Relaxed structures: MgS

In MgS, one S atom in 27 was replaced by As or Sb. All runs used one cell of 54 atoms, in which the atoms and the lattice relaxed.

Sb substituting for S in MgS (Fm-3m), 1 in 27, spin-polarized, relaxed in r2SCAN:
{"group": "Fm-3m", "cell": {"a": 15.712}, "sites": [["Mg", "4a", 0, 0, 0], ["Mg", "24e", 0, 0, 0.3236], ["Mg", "32f", 0.1666, 0.1666, 0.3334], ["Mg", "48h", 0, 0.1675, 0.1675], ["S", "24e", 0, 0, 0.1646], ["S", "32f", 0.1666, 0.1666, 0.1666], ["S", "48i", 0, 0.1681, 0.3319], ["Sb", "4b", 0, 0, 0.5]]}

Sb substituting for S in MgS (Fm-3m), 1 in 27, spin-polarized, relaxed in PBEsol:
{"group": "Fm-3m", "cell": {"a": 15.646}, "sites": [["Mg", "4a", 0, 0, 0], ["Mg", "24e", 0, 0, 0.3235], ["Mg", "32f", 0.1666, 0.1666, 0.3334], ["Mg", "48h", 0, 0.1675, 0.1675], ["S", "24e", 0, 0, 0.1643], ["S", "32f", 0.1666, 0.1666, 0.1666], ["S", "48i", 0, 0.168, 0.332], ["Sb", "4b", 0, 0, 0.5]]}
